Relaxed structures: Ca3PtNi8

In Ca3PtNi8, one Ca atom in 9 (20-fold site) was replaced by Sr or Ba. All runs used one cell of 36 atoms, in which the atoms and the lattice relaxed.

Ca3PtNi8 (R-3m), spin-polarized, relaxed in r2SCAN:
{"group": "R-3m", "cell": {"a": 4.966, "c": 24.676}, "sites": [["Ca", "3a", 0, 0, 0], ["Ca", "6c", 0, 0, 0.1387], ["Ni", "6c", 0, 0, 0.3325], ["Ni", "18h", 0.0004, 0.5002, 0.9221], ["Pt", "3b", 0, 0, 0.5]]}

Ca3PtNi8 (started in R-3m), spin-polarized, relaxed in PBEsol (doubtful: it relaxed to a cell whose proportions differ from the given one's by over 8%):
{"group": "C2/m", "cell": {"a": 8.554, "b": 4.939, "c": 8.634, "beta": 109.28}, "sites": [["Ca", "2a", 0, 0, 0], ["Ca", "4i", 0.139, 0, 0.4169], ["Ni", "4i", 0.0788, 0.5, 0.2355], ["Ni", "4i", 0.1673, 0.5, 0.002], ["Ni", "8j", 0.1717, 0.2495, 0.7645], ["Pt", "2d", 0, 0.5, 0.5]]}

Sr substituting for Ca (20-fold site) in Ca3PtNi8 (R-3m), 1 in 9, spin-polarized, relaxed in r2SCAN:
{"group": "C2/m", "cell": {"a": 8.642, "b": 14.968, "c": 8.709, "beta": 109.32}, "sites": [["Ca", "4g", 0, 0.3333, 0], ["Ca", "4i", 0.1394, 0, 0.4178], ["Ca", "8j", 0.1391, 0.3333, 0.4173], ["Ni", "4i", 0.0788, 0.5, 0.236], ["Ni", "4i", 0.1609, 0.5, 0.0026], ["Ni", "8j", 0.0783, 0.1679, 0.234], ["Ni", "8j", 0.1702, 0.4159, 0.766], ["Ni", "8j", 0.1709, 0.1699, 0.0028], ["Ni", "8j", 0.1713, 0.2499, 0.7639], ["Ni", "8j", 0.1741, 0.0838, 0.7662], ["Pt", "2d", 0, 0.5, 0.5], ["Pt", "4h", 0, 0.1663, 0.5], ["Sr", "2a", 0, 0, 0]]}

Sr substituting for Ca (20-fold site) in Ca3PtNi8 (R-3m), 1 in 9, spin-polarized, relaxed in PBEsol (doubtful: it relaxed to a cell whose proportions differ from the given one's by over 8%):
{"group": "C2/m", "cell": {"a": 8.59, "b": 14.879, "c": 8.634, "beta": 109.36}, "sites": [["Ca", "4g", 0, 0.3333, 0], ["Ca", "4i", 0.1395, 0, 0.4182], ["Ca", "8j", 0.1392, 0.3333, 0.4178], ["Ni", "4i", 0.0796, 0.5, 0.2379], ["Ni", "4i", 0.161, 0.5, 0.002], ["Ni", "8j", 0.0789, 0.1677, 0.2355], ["Ni", "8j", 0.1699, 0.4159, 0.7644], ["Ni", "8j", 0.1706, 0.1699, 0.0023], ["Ni", "8j", 0.1708, 0.2501, 0.762], ["Ni", "8j", 0.1735, 0.0836, 0.7647], ["Pt", "2d", 0, 0.5, 0.5], ["Pt", "4h", 0, 0.1662, 0.5], ["Sr", "2a", 0, 0, 0]]}

Ba substituting for Ca (20-fold site) in Ca3PtNi8 (R-3m), 1 in 9, spin-polarized, relaxed in r2SCAN:
{"group": "C2/m", "cell": {"a": 8.677, "b": 15.028, "c": 8.708, "beta": 109.4}, "sites": [["Ba", "2a", 0, 0, 0], ["Ca", "4g", 0, 0.3333, 0], ["Ca", "4i", 0.1398, 0, 0.4187], ["Ca", "8j", 0.1393, 0.3332, 0.4183], ["Ni", "4i", 0.0788, 0.5, 0.2369], ["Ni", "4i", 0.1585, 0.5, 0.0027], ["Ni", "8j", 0.079, 0.1695, 0.2353], ["Ni", "8j", 0.1674, 0.415, 0.7647], ["Ni", "8j", 0.1709, 0.2498, 0.7631], ["Ni", "8j", 0.1722, 0.1711, 0.003], ["Ni", "8j", 0.1763, 0.0844, 0.7648], ["Pt", "2d", 0, 0.5, 0.5], ["Pt", "4h", 0, 0.1661, 0.5]]}

Ba substituting for Ca (20-fold site) in Ca3PtNi8 (R-3m), 1 in 9, spin-polarized, relaxed in PBEsol (doubtful: it relaxed to a cell whose proportions differ from the given one's by over 8%):
{"group": "C2/m", "cell": {"a": 8.618, "b": 14.927, "c": 8.634, "beta": 109.43}, "sites": [["Ba", "2a", 0, 0, 0], ["Ca", "4g", 0, 0.3333, 0], ["Ca", "4i", 0.1398, 0, 0.4188], ["Ca", "8j", 0.1394, 0.3332, 0.4186], ["Ni", "4i", 0.0796, 0.5, 0.2385], ["Ni", "4i", 0.1596, 0.5, 0.0021], ["Ni", "8j", 0.0795, 0.1691, 0.2368], ["Ni", "8j", 0.1676, 0.4151, 0.7632], ["Ni", "8j", 0.1705, 0.2499, 0.7614], ["Ni", "8j", 0.1713, 0.1705, 0.0024], ["Ni", "8j", 0.1752, 0.0842, 0.7635], ["Pt", "2d", 0, 0.5, 0.5], ["Pt", "4h", 0, 0.1661, 0.5]]}
